Al4NPAs2 (Pm)

This crystal was derived from Ga4NPAs2 (Pm; itself made from GaAs by substitution) by replacing Ga by Al.

Our DFT code relaxed the cell in r2SCAN, with our DFT code's soft PAW datasets, plane waves to 500 eV, Gaussian smearing of 0.02 eV. A copy was also relaxed with the hybrid HSE06 (our DFT code) and PBEsol (our DFT code).

Computing times, on virtual CPUs of a shared Intel Xeon server
Method | k-points | One run
r2SCAN (our DFT code) | 5×7×4 | 1.9 min on 1 CPU
r2SCAN (VASP) | 5×7×4 | not given
PBEsol (our DFT code) | 5×7×4 | 68 s on 1 CPU
rSCAN (VASP) | 5×7×4 | not given
HSE12 (VASP) | 3×4×3 | not given
HSE06 (our DFT code) | 3×4×3 | 2.1 min on 1 CPU
One run is the wall time to compute the 8-atom cell from scratch, at fixed geometry with those k-points, plus any analysis of its bands, orbitals and charges, which differs between methods. Semilocal runs correct the energies, forces and stresses of HSE06 (our DFT code) for a coarse k-mesh, and a single run's time leaves them out.

The formation energy's elemental references include orthorhombic P. The HSE06 k-mesh is coarse, which can put its gap about 0.1 eV off.

The crystal is monoclinic (Pm). Its primitive cell in fractional coordinates:
a, b, c = 6.107, 3.732, 6.504 Å; α, β, γ = 90°, 90.34°, 90°
N 0.1229 0.5 0.8393
P 0.6312 0.5 0.1466
Al 0.0276 0 0.7127
Al 0.4377 0.5 0.8372
Al 0.0152 0.5 0.1197
Al 0.5213 0 0.3261
As 0.6222 0 0.6809
As 0.1258 0 0.3374

At 0 K, r2SCAN finds no imaginary vibration at the zone centre.

Band gap (eV): r2SCAN gives 0.16, HSE06 gives 0.41, PBEsol gives 0.00
Formation energy (eV/atom): r2SCAN gives −0.684, HSE06 gives −0.649, PBEsol gives −0.536
Volume per atom (Å³): r2SCAN gives 18.53, HSE06 gives 18.49, PBEsol gives 18.46
Bulk modulus (GPa): PBEsol gives 90

The r2SCAN gap is so narrow that the bands may be crossed or inverted. The hybrid HSE12 in the program VASP disagrees on the band gap, giving 0.69 eV.